Relaxed structures: BaPdSn2

In BaPdSn2, every Pd atom was replaced by Ni, Cu or Pt. Each began in the structure of BaPdSn2, and the atoms and the lattice relaxed within its symmetry.

BaPdSn2 (R-3m), relaxed in PBEsol (our DFT code):
{"group": "R-3m", "cell": {"a": 4.539, "c": 18.61}, "sites": [["Ba", "3a", 0, 0, 0], ["Pd", "3b", 0, 0, 0.5], ["Sn", "6c", 0, 0, 0.2123]]}

BaPdSn2 (R-3m), relaxed in LDA (VASP):
{"group": "R-3m", "cell": {"a": 4.496, "c": 18.411}, "sites": [["Ba", "3a", 0, 0, 0], ["Pd", "3b", 0, 0, 0.5], ["Sn", "6c", 0, 0, 0.2128]]}

BaPdSn2 (R-3m), relaxed in GAM (VASP):
{"group": "R-3m", "cell": {"a": 4.772, "c": 18.569}, "sites": [["Ba", "3a", 0, 0, 0], ["Pd", "3b", 0, 0, 0.5], ["Sn", "6c", 0, 0, 0.2104]]}

BaPdSn2 (R-3m), relaxed in r2SCAN+SOC (our DFT code):
{"group": "R-3m", "cell": {"a": 4.576, "c": 19.008}, "sites": [["Ba", "3a", 0, 0, 0], ["Pd", "3b", 0, 0, 0.5], ["Sn", "6c", 0, 0, 0.2111]]}

BaPdSn2 (R-3m), relaxed in HSE06 (our DFT code):
{"group": "R-3m", "cell": {"a": 4.574, "c": 19.03}, "sites": [["Ba", "3a", 0, 0, 0], ["Pd", "3b", 0, 0, 0.5], ["Sn", "6c", 0, 0, 0.2107]]}

BaNiSn2 (R-3m), relaxed in LDA (VASP):
{"group": "R-3m", "cell": {"a": 4.306, "c": 18.982}, "sites": [["Ba", "3a", 0, 0, 0], ["Ni", "3b", 0, 0, 0.5], ["Sn", "6c", 0, 0, 0.211]]}

BaNiSn2 (R-3m), relaxed in GAM (VASP):
{"group": "R-3m", "cell": {"a": 4.529, "c": 19.489}, "sites": [["Ba", "3a", 0, 0, 0], ["Ni", "3b", 0, 0, 0.5], ["Sn", "6c", 0, 0, 0.2091]]}

BaNiSn2 (R-3m), relaxed in r2SCAN+SOC (our DFT code):
{"group": "R-3m", "cell": {"a": 4.392, "c": 19.483}, "sites": [["Ba", "3a", 0, 0, 0], ["Ni", "3b", 0, 0, 0.5], ["Sn", "6c", 0, 0, 0.2097]]}

BaNiSn2 (R-3m), relaxed in HSE06 (our DFT code):
{"group": "R-3m", "cell": {"a": 4.379, "c": 19.578}, "sites": [["Ba", "3a", 0, 0, 0], ["Ni", "3b", 0, 0, 0.5], ["Sn", "6c", 0, 0, 0.2095]]}

BaCuSn2 (R-3m), relaxed in PBEsol (our DFT code):
{"group": "R-3m", "cell": {"a": 4.412, "c": 19.249}, "sites": [["Ba", "3a", 0, 0, 0], ["Cu", "3b", 0, 0, 0.5], ["Sn", "6c", 0, 0, 0.2137]]}

BaCuSn2 (R-3m), relaxed in LDA (VASP):
{"group": "R-3m", "cell": {"a": 4.362, "c": 19.081}, "sites": [["Ba", "3a", 0, 0, 0], ["Cu", "3b", 0, 0, 0.5], ["Sn", "6c", 0, 0, 0.2139]]}

BaCuSn2 (R-3m), relaxed in GAM (VASP):
{"group": "R-3m", "cell": {"a": 4.658, "c": 19.416}, "sites": [["Ba", "3a", 0, 0, 0], ["Cu", "3b", 0, 0, 0.5], ["Sn", "6c", 0, 0, 0.2116]]}

BaCuSn2 (R-3m), relaxed in r2SCAN+SOC (our DFT code):
{"group": "R-3m", "cell": {"a": 4.446, "c": 19.646}, "sites": [["Ba", "3a", 0, 0, 0], ["Cu", "3b", 0, 0, 0.5], ["Sn", "6c", 0, 0, 0.2128]]}

BaCuSn2 (R-3m), relaxed in HSE06 (our DFT code):
{"group": "R-3m", "cell": {"a": 4.477, "c": 19.528}, "sites": [["Ba", "3a", 0, 0, 0], ["Cu", "3b", 0, 0, 0.5], ["Sn", "6c", 0, 0, 0.2125]]}

BaPtSn2 (R-3m), relaxed in PBEsol (our DFT code):
{"group": "R-3m", "cell": {"a": 4.512, "c": 18.702}, "sites": [["Ba", "3a", 0, 0, 0], ["Pt", "3b", 0, 0, 0.5], ["Sn", "6c", 0, 0, 0.2142]]}

BaPtSn2 (R-3m), relaxed in LDA (VASP):
{"group": "R-3m", "cell": {"a": 4.478, "c": 18.48}, "sites": [["Ba", "3a", 0, 0, 0], ["Pt", "3b", 0, 0, 0.5], ["Sn", "6c", 0, 0, 0.2148]]}

BaPtSn2 (R-3m), relaxed in GAM (VASP):
{"group": "R-3m", "cell": {"a": 4.713, "c": 18.79}, "sites": [["Ba", "3a", 0, 0, 0], ["Pt", "3b", 0, 0, 0.5], ["Sn", "6c", 0, 0, 0.2112]]}

BaPtSn2 (R-3m), relaxed in r2SCAN+SOC (our DFT code):
{"group": "R-3m", "cell": {"a": 4.53, "c": 19.177}, "sites": [["Ba", "3a", 0, 0, 0], ["Pt", "3b", 0, 0, 0.5], ["Sn", "6c", 0, 0, 0.2132]]}

BaPtSn2 (R-3m), relaxed in HSE06 (our DFT code):
{"group": "R-3m", "cell": {"a": 4.532, "c": 19.17}, "sites": [["Ba", "3a", 0, 0, 0], ["Pt", "3b", 0, 0, 0.5], ["Sn", "6c", 0, 0, 0.2125]]}

BaNiSn2 (R-3m), held on the lattice of BaPdSn2, relaxed in r2SCAN (our DFT code):
{"group": "R-3m", "cell": {"a": 4.577, "c": 19.02}, "sites": [["Ba", "3a", 0, 0, 0], ["Ni", "3b", 0, 0, 0.5], ["Sn", "6c", 0, 0, 0.2087]]}

BaNiSn2 (R-3m), held on the lattice of BaPdSn2, relaxed in PBEsol (our DFT code):
{"group": "R-3m", "cell": {"a": 4.539, "c": 18.61}, "sites": [["Ba", "3a", 0, 0, 0], ["Ni", "3b", 0, 0, 0.5], ["Sn", "6c", 0, 0, 0.2097]]}

BaNiSn2 (R-3m), held on the lattice of BaPdSn2, relaxed in LDA (VASP):
{"group": "R-3m", "cell": {"a": 4.495, "c": 18.413}, "sites": [["Ba", "3a", 0, 0, 0], ["Ni", "3b", 0, 0, 0.5], ["Sn", "6c", 0, 0, 0.2099]]}

BaNiSn2 (R-3m), held on the lattice of BaPdSn2, relaxed in GAM (VASP):
{"group": "R-3m", "cell": {"a": 4.772, "c": 18.577}, "sites": [["Ba", "3a", 0, 0, 0], ["Ni", "3b", 0, 0, 0.5], ["Sn", "6c", 0, 0, 0.2091]]}

BaNiSn2 (R-3m), held on the lattice of BaPdSn2, relaxed in r2SCAN+SOC (our DFT code):
{"group": "R-3m", "cell": {"a": 4.576, "c": 19.008}, "sites": [["Ba", "3a", 0, 0, 0], ["Ni", "3b", 0, 0, 0.5], ["Sn", "6c", 0, 0, 0.2087]]}

BaNiSn2 (R-3m), held on the lattice of BaPdSn2, relaxed in HSE06 (our DFT code):
{"group": "R-3m", "cell": {"a": 4.574, "c": 19.03}, "sites": [["Ba", "3a", 0, 0, 0], ["Ni", "3b", 0, 0, 0.5], ["Sn", "6c", 0, 0, 0.2082]]}
